Relaxed structures: GaAl3N4

Biaxial strain was applied to GaAl3N4 in the (001) plane. Positive strain is tensile. The atoms and the rest of the lattice relaxed, so that the only stress is the imposed one.

GaAl3N4 (Amm2), -0.5% biaxial strain in the (001) plane, relaxed in r2SCAN (VASP):
{"group": "Amm2", "cell": {"a": 3.098, "b": 6.196, "c": 8.844}, "sites": [["Al", "2a", 0, 0, 0.5001], ["Al", "4e", 0.5, 0.2495, 0.75], ["Ga", "2a", 0, 0, 0.9998], ["N", "2b", 0.5, 0, 0.1308], ["N", "2b", 0.5, 0, 0.6251], ["N", "4d", 0, 0.2443, 0.3721]]}

GaAl3N4 (Amm2), -0.5% biaxial strain in the (001) plane, relaxed in PBEsol (VASP):
{"group": "Amm2", "cell": {"a": 3.102, "b": 6.204, "c": 8.855}, "sites": [["Al", "2a", 0, 0, 0.5002], ["Al", "4e", 0.5, 0.2494, 0.75], ["Ga", "2a", 0, 0, 0.9999], ["N", "2b", 0.5, 0, 0.13], ["N", "2b", 0.5, 0, 0.6251], ["N", "4d", 0, 0.245, 0.3724]]}

GaAl3N4 (Amm2), -1% biaxial strain in the (001) plane, relaxed in r2SCAN (VASP):
{"group": "Amm2", "cell": {"a": 3.082, "b": 6.165, "c": 8.89}, "sites": [["Al", "2a", 0, 0, 0.5001], ["Al", "4e", 0.5, 0.2494, 0.75], ["Ga", "2a", 0, 0, 0.9998], ["N", "2b", 0.5, 0, 0.1308], ["N", "2b", 0.5, 0, 0.6251], ["N", "4d", 0, 0.2443, 0.3721]]}

GaAl3N4 (Amm2), -1% biaxial strain in the (001) plane, relaxed in PBEsol (VASP):
{"group": "Amm2", "cell": {"a": 3.087, "b": 6.172, "c": 8.902}, "sites": [["Al", "2a", 0, 0, 0.5001], ["Al", "4e", 0.5, 0.2494, 0.75], ["Ga", "2a", 0, 0, 0.9999], ["N", "2b", 0.5, 0, 0.13], ["N", "2b", 0.5, 0, 0.625], ["N", "4d", 0, 0.245, 0.3724]]}

GaAl3N4 (Amm2), -1.5% biaxial strain in the (001) plane, relaxed in r2SCAN (VASP):
{"group": "Amm2", "cell": {"a": 3.067, "b": 6.134, "c": 8.935}, "sites": [["Al", "2a", 0, 0, 0.5], ["Al", "4e", 0.5, 0.2494, 0.75], ["Ga", "2a", 0, 0, 0.9999], ["N", "2b", 0.5, 0, 0.1307], ["N", "2b", 0.5, 0, 0.625], ["N", "4d", 0, 0.2444, 0.3721]]}

GaAl3N4 (Amm2), -1.5% biaxial strain in the (001) plane, relaxed in PBEsol (VASP):
{"group": "Amm2", "cell": {"a": 3.071, "b": 6.141, "c": 8.948}, "sites": [["Al", "2a", 0, 0, 0.5001], ["Al", "4e", 0.5, 0.2493, 0.75], ["Ga", "2a", 0, 0, 0.9999], ["N", "2b", 0.5, 0, 0.13], ["N", "2b", 0.5, 0, 0.625], ["N", "4d", 0, 0.245, 0.3725]]}

GaAl3N4 (Amm2), -1.5% biaxial strain in the (001) plane, other dimensions held, relaxed in r2SCAN (VASP):
{"group": "Amm2", "cell": {"a": 3.067, "b": 6.134, "c": 8.797}, "sites": [["Al", "2a", 0, 0, 0.5001], ["Al", "4e", 0.5, 0.2494, 0.75], ["Ga", "2a", 0, 0, 0.9998], ["N", "2b", 0.5, 0, 0.1308], ["N", "2b", 0.5, 0, 0.6251], ["N", "4d", 0, 0.2443, 0.3721]]}

GaAl3N4 (Amm2), -1.5% biaxial strain in the (001) plane, other dimensions held, relaxed in PBEsol (VASP):
{"group": "Amm2", "cell": {"a": 3.071, "b": 6.141, "c": 8.807}, "sites": [["Al", "2a", 0, 0, 0.5002], ["Al", "4e", 0.5, 0.2493, 0.75], ["Ga", "2a", 0, 0, 0.9999], ["N", "2b", 0.5, 0, 0.13], ["N", "2b", 0.5, 0, 0.625], ["N", "4d", 0, 0.245, 0.3724]]}
